Relaxed structures: TiAlO3

One point defect at a time was put into TiAlO3: O vacancy; Ti-on-Al antisite; Ti vacancy. The perfect cell has 40 atoms. Its lattice was held, and the atoms relaxed.

A neutral O vacancy in TiAlO3 (R3c), 40-atom cell, spin-polarized, relaxed in PBEsol:
39
Lattice="-4.9592 2.8632 -4.4435 -4.9592 -2.8632 4.4435 0 5.7264 4.4435" pbc="T T T"
Ti -4.981 2.879 -2.532
O -4.283 1.53 -1.098
O -6.468 3.001 -1.088
O -4.131 4.085 -1.074
Ti -2.447 1.376 -0.305
Ti -7.424 1.466 -0.284
Ti -4.954 5.744 -0.306
Al -4.928 2.87 0.226
O -3.119 0.063 1.129
O -5.91 1.526 1.066
O -0.979 1.562 1.128
O -8.297 2.68 1.118
O -3.308 2.671 1.132
O -5.809 6.975 1.115
O -8.078 0.108 1.155
O -5.601 4.366 1.164
O -3.488 5.869 1.155
Ti -4.958 -0.007 1.903
Ti -2.473 4.321 1.918
Ti -7.307 4.102 2.135
Al -7.425 1.436 2.508
Al -2.512 1.452 2.467
Al -4.959 5.752 2.459
O -6.442 0.071 3.344
O -4.164 1.248 3.315
O -1.596 5.533 3.311
O -6.611 5.664 3.316
O -4.285 -1.359 3.353
O -1.834 2.943 3.355
O -8.903 4.402 3.373
O -3.992 4.415 3.361
Ti -5.181 2.894 4.046
Al -4.947 0.023 4.654
Al -2.542 4.197 4.712
Al -7.448 4.337 4.745
O -5.63 1.515 5.549
O -3.482 2.913 5.582
O -5.797 4.119 5.574
Al -4.876 2.849 6.834

A neutral Ti-on-Al antisite in TiAlO3 (R3c), 40-atom cell, spin-polarized, relaxed in PBEsol:
{"group": "R3", "cell": {"a": 9.918, "c": 13.33}, "sites": [["Al", "3a", 0, 0, 0.1446], ["Al", "9b", 0.0041, 0.5075, 0.1502], ["Al", "9b", 0.0044, 0.5031, 0.6492], ["O", "9b", 0.0183, 0.8328, 0.5767], ["O", "9b", 0.0194, 0.6763, 0.0781], ["O", "9b", 0.0211, 0.1776, 0.0814], ["O", "9b", 0.0221, 0.3446, 0.5847], ["O", "9b", 0.1555, 0.6742, 0.5806], ["O", "9b", 0.1567, 0.4795, 0.0835], ["O", "9b", 0.1586, 0.1432, 0.247], ["O", "9b", 0.1704, 0.0158, 0.7575], ["Ti", "3a", 0, 0, 0.3538], ["Ti", "3a", 0, 0, 0.6584], ["Ti", "3a", 0, 0, 0.8497], ["Ti", "9b", 0.0026, 0.497, 0.8562], ["Ti", "9b", 0.0152, 0.5079, 0.3527]]}

A neutral Ti vacancy in TiAlO3 (R3c), 40-atom cell, spin-polarized, relaxed in PBEsol:
{"group": "R3", "cell": {"a": 9.918, "c": 13.33}, "sites": [["Al", "3a", 0, 0, 0.1509], ["Al", "3a", 0, 0, 0.6631], ["Al", "9b", 0.0016, 0.5031, 0.6459], ["Al", "9b", 0.1744, 0.3546, 0.4822], ["O", "9b", 0.0155, 0.8467, 0.5835], ["O", "9b", 0.0211, 0.6737, 0.0828], ["O", "9b", 0.0221, 0.3487, 0.5794], ["O", "9b", 0.0225, 0.1772, 0.0827], ["O", "9b", 0.1429, 0.6818, 0.5842], ["O", "9b", 0.1528, 0.4779, 0.0826], ["O", "9b", 0.1537, 0.1458, 0.2493], ["O", "9b", 0.1611, 0.002, 0.7393], ["Ti", "3a", 0, 0, 0.3609], ["Ti", "9b", 0.1679, 0.8283, 0.6874], ["Ti", "9b", 0.1692, 0.8261, 0.1904]]}
